Ca2ZrTeO6 (C2/m)

Ca2ZrTeO6 was built from Ca2TiTeO6 (P-1; itself made from Ca2WVO6 by substitution) by replacing Ti by Zr.

How was it computed?
VASP relaxed the cell in PBE, with PBE PAW potentials (O, Ca_sv, Zr_sv, Te), a 520 eV cutoff, Gaussian smearing of 0.1 eV. A copy was also relaxed with the machine-learned potential SevenNet-l3i5.

Computing times, on virtual CPUs of a shared server
Method | k-points | One run
PBE (VASP) | 7×7×7 | 4.2 min on 4 CPUs
SevenNet-l3i5 | n/a | under 1 s on 1 CPU
One run is the wall time to compute the 10-atom cell from scratch, at fixed geometry with those k-points, plus any analysis of its bands, orbitals and charges, which differs between methods.

A machine-learned potential finds that this structure, once disturbed, distorts and gains at least 29 meV per atom. Spin-orbit coupling is left out of the properties listed below, though the crystal holds Te.

Where are the atoms?
data_Ca2ZrTeO6
_symmetry_space_group_name_H-M 'C2/m'
_symmetry_Int_Tables_number 12
_cell_length_a 10.006
_cell_length_b 5.869
_cell_length_c 5.763
_cell_angle_alpha 90
_cell_angle_beta 124.73
_cell_angle_gamma 90
loop_
_atom_site_label
_atom_site_fract_x
_atom_site_fract_y
_atom_site_fract_z
O1 0.0707 0.2527 0.3265
O2 0.2568 0 0.1314
Ca1 0.249 0 0.7188
Zr1 0 0.5 0.5
Te1 0 0 0

Ca has 5 O at 2.33 to 2.44 Å; Zr has 6 O at 2.10 to 2.13 Å; Te has 6 O at 2.17 to 2.23 Å.

What does the calculation predict?
Method | Band gap (eV) | Formation energy (eV/atom) | Volume per atom (Å³) | Bulk modulus (GPa)
PBE | 1.92 | −2.514 | 13.91 | n/a
SevenNet-l3i5 | n/a | n/a | 13.91 | 137

In PBE the gap is indirect; the valence edge is mainly O p and Te s; the conduction edge is mainly Zr d and Te p.

What is known of its stability?
At 0 K, SevenNet-l3i5 finds it unstable, with imaginary vibration at the zone centre (down to 234i cm⁻¹).